Computed properties of Zn10SSe8Te (Cm)

The starting structure is that of Zn5Se4Te (I-4m2), with half of the Te replaced by S in one ordered arrangement.

How was it computed?
VASP relaxed the cell in PBEsol, with PBE PAW potentials (S, Zn, Se, Te), a 450 eV cutoff, Gaussian smearing of 0.02 eV. That geometry also served for the hybrid PBE0@PBE (GPAW).

Computing times, on virtual CPUs of a shared server
Method | k-points | One run
PBEsol (VASP) | 5×3×5 | not given
TPSS (VASP) | 5×3×5 | not given
PBE0@PBE (GPAW) | 3×2×3 | 23 min on 8 CPUs
One run is the wall time to compute the 20-atom cell from scratch, at fixed geometry with those k-points, plus any analysis of its bands, orbitals and charges, which differs between methods.

Spin-orbit coupling is left out of the properties listed below, though the crystal holds Te. The formation energy's elemental references include the S8 molecule.

What does the calculation predict?
Property | PBEsol | PBE0@PBE
Band gap (eV) | 0.90 | 2.67
Formation energy (eV/atom) | −0.640 | n/a
Volume per atom (Å³) | 22.59 | n/a

In PBEsol the gap is direct; the valence edge is mainly Te p and Se p; the conduction edge is mainly Zn s and Se s. The machine-learned potential PET-MAD-S 1.6 disagrees on the formation energy, giving −0.848 eV/atom.

What is known of its stability?
At 0 K, the machine-learned potential PET-MAD-S 1.6 finds no imaginary vibration in a supercell of 40 atoms.

Where are the atoms?
Monoclinic, Cm (No. 8), with a = 28.460 Å, b = 4.006 Å, c = 8.008 Å, β = 98.1°
S 2a (0.2501, 0, 0.875)
Zn 2a (0.8065, 0, 0.404), 2a (0.1990, 0, 0.079), 2a (0.6016, 0, 0.302), 2a (0.0012, 0, 0.004), 2a (0.4001, 0, 0.195), 2a (0.7958, 0, 0.897), 2a (0.1992, 0, 0.620), 2a (0.5973, 0, 0.798), 2a (0.9988, 0, 0.496), 2a (0.4010, 0, 0.706)
Se 2a (0.6489, 0, 0.067), 2a (0.0513, 0, 0.278), 2a (0.4487, 0, 0.473), 2a (0.8505, 0, 0.166), 2a (0.6494, 0, 0.582), 2a (0.0481, 0, 0.772), 2a (0.4518, 0, 0.978), 2a (0.8511, 0, 0.685)
Te 2a (0.2497, 0, 0.375)